Crystal record: UPt5Al2 (I4/mmm)

UPt5Al2 was modelled from UPd5Al2 (I4/mmm) by replacing Pd by Pt.

PBEsol: plane-wave DFT (our DFT code), gave the structure
HSE06: hybrid DFT (our DFT code), at the PBEsol geometry

Computing times, on virtual CPUs of a shared AMD EPYC server
Method | k-points | One run
PBEsol (our DFT code) | 10×10×10 | 2 min on 2 CPUs
r2SCAN (VASP) | 10×10×10 | not given
r2SCAN-L (VASP) | 10×10×10 | not given
HSE06 (our DFT code) | 8×8×8 | 4.8 min on 16 CPUs
HISS (our DFT code) | 8×8×8 | 7.1 min on 16 CPUs
One run is the wall time to compute the 8-atom cell from scratch, at fixed geometry with those k-points, plus any analysis of its bands, orbitals and charges, which differs between methods.

In compounds of U, Np and Pu the orbital moment opposes the spin and is usually the larger, so a spin moment doesn't compare with a measured moment. Several 5f metals to which DFT gives moments, such as δ-Pu and UAl2, really have no magnetic order. Spin-orbit coupling is strong in a 5f shell, and a method leaves it out unless its name or settings say otherwise. Spin-orbit coupling splits 5f bands by about 1 eV, so the gaps, masses and densities of states of a method without it are rough. PBEsol: Without a Hubbard U, the 5f levels lie too near the Fermi level, and PBEsol's volumes for magnetic 5f compounds are typically 4 to 5% below the measured ones. HSE06: A partly filled 5f shell can settle in one of several states, which need not be the lowest, nor the same in every cell. HSE06 tends to make a metal's bands too wide and its moments too large, so a GGA is often nearer to measurement. The density of states is a broadened average over interpolated bands, and can be 20% or more from the value at the Fermi level itself. Bulk UPt5Al2 was computed with parallel spins. At its relaxed geometry under PBEsol, the lower of two antiparallel starts ends within 15 meV per magnetic atom, so the true order is left open.

Tetragonal, I4/mmm (No. 139), with a = 4.054 Å, c = 15.404 Å
Al 4e (0, 0, 0.2530)
Pt 8g (0, 1/2, 0.1415), 2b (0, 0, 1/2)
U 2a (0, 0, 0)

Method | Formation energy (eV/atom) | Spin moment per atom (μB) | Volume per atom (Å³) | Density of states at E_F (states/eV per atom)
PBEsol | −0.801 | 0.27 | 15.83 | 1.00
HSE06 | n/a | 0.26 | n/a | 0.19

It has no band gap in PBEsol, and the states at the Fermi level are mainly U f. It has none in HSE06 or HISS either.

At 0 K, PBEsol finds no imaginary vibration at the zone centre.